Relaxed structures: TaW2Ag

In TaW2Ag, every Ag atom was replaced by Cu or Ru. Each began in the structure of TaW2Ag, and the atoms and the lattice relaxed within its symmetry.

TaW2Ag (Fm-3m), unstable to distortion according to a learned potential, relaxed in PBEsol (VASP):
{"group": "Fm-3m", "cell": {"a": 6.397}, "sites": [["Ag", "4a", 0, 0, 0], ["Ta", "4b", 0, 0, 0.5], ["W", "8c", 0.25, 0.25, 0.25]]}

TaW2Ag (Fm-3m), unstable to distortion according to a learned potential, relaxed in WC (Quantum ESPRESSO):
{"group": "Fm-3m", "cell": {"a": 6.408}, "sites": [["Ag", "4a", 0, 0, 0], ["Ta", "4b", 0, 0, 0.5], ["W", "8c", 0.25, 0.25, 0.25]]}

TaW2Ag (Fm-3m), unstable to distortion according to a learned potential, relaxed in r2SCAN+SOC (VASP):
{"group": "Fm-3m", "cell": {"a": 6.425}, "sites": [["Ag", "4a", 0, 0, 0], ["Ta", "4b", 0, 0, 0.5], ["W", "8c", 0.25, 0.25, 0.25]]}

TaW2Ag (Fm-3m), unstable to distortion according to a learned potential, relaxed in OFR2 (VASP):
{"group": "Fm-3m", "cell": {"a": 6.407}, "sites": [["Ag", "4a", 0, 0, 0], ["Ta", "4b", 0, 0, 0.5], ["W", "8c", 0.25, 0.25, 0.25]]}

TaW2Cu (Fm-3m), unstable to distortion according to a learned potential, relaxed in WC (Quantum ESPRESSO):
{"group": "Fm-3m", "cell": {"a": 6.253}, "sites": [["Cu", "4a", 0, 0, 0], ["Ta", "4b", 0, 0, 0.5], ["W", "8c", 0.25, 0.25, 0.25]]}

TaW2Cu (Fm-3m), unstable to distortion according to a learned potential, relaxed in OFR2 (VASP):
{"group": "Fm-3m", "cell": {"a": 6.256}, "sites": [["Cu", "4a", 0, 0, 0], ["Ta", "4b", 0, 0, 0.5], ["W", "8c", 0.25, 0.25, 0.25]]}

TaW2Ru (Fm-3m), relaxed in PBEsol (VASP):
{"group": "Fm-3m", "cell": {"a": 6.292}, "sites": [["Ru", "4a", 0, 0, 0], ["Ta", "4b", 0, 0, 0.5], ["W", "8c", 0.25, 0.25, 0.25]]}

TaW2Ru (Fm-3m), relaxed in WC (Quantum ESPRESSO):
{"group": "Fm-3m", "cell": {"a": 6.301}, "sites": [["Ru", "4a", 0, 0, 0], ["Ta", "4b", 0, 0, 0.5], ["W", "8c", 0.25, 0.25, 0.25]]}

TaW2Ru (Fm-3m), relaxed in r2SCAN+SOC (VASP):
{"group": "Fm-3m", "cell": {"a": 6.31}, "sites": [["Ru", "4a", 0, 0, 0], ["Ta", "4b", 0, 0, 0.5], ["W", "8c", 0.25, 0.25, 0.25]]}

TaW2Ru (Fm-3m), relaxed in OFR2 (VASP):
{"group": "Fm-3m", "cell": {"a": 6.301}, "sites": [["Ru", "4a", 0, 0, 0], ["Ta", "4b", 0, 0, 0.5], ["W", "8c", 0.25, 0.25, 0.25]]}

TaW2Ru (Fm-3m), held on the lattice of TaW2Ag, relaxed in r2SCAN (VASP):
{"group": "Fm-3m", "cell": {"a": 6.442}, "sites": [["Ru", "4a", 0, 0, 0], ["Ta", "4b", 0, 0, 0.5], ["W", "8c", 0.25, 0.25, 0.25]]}

TaW2Ru (Fm-3m), held on the lattice of TaW2Ag, relaxed in PBEsol (VASP):
{"group": "Fm-3m", "cell": {"a": 6.397}, "sites": [["Ru", "4a", 0, 0, 0], ["Ta", "4b", 0, 0, 0.5], ["W", "8c", 0.25, 0.25, 0.25]]}

TaW2Ru (Fm-3m), held on the lattice of TaW2Ag, relaxed in WC (Quantum ESPRESSO):
{"group": "Fm-3m", "cell": {"a": 6.408}, "sites": [["Ru", "4a", 0, 0, 0], ["Ta", "4b", 0, 0, 0.5], ["W", "8c", 0.25, 0.25, 0.25]]}

TaW2Ru (Fm-3m), held on the lattice of TaW2Ag, relaxed in OFR2 (VASP):
{"group": "Fm-3m", "cell": {"a": 6.407}, "sites": [["Ru", "4a", 0, 0, 0], ["Ta", "4b", 0, 0, 0.5], ["W", "8c", 0.25, 0.25, 0.25]]}
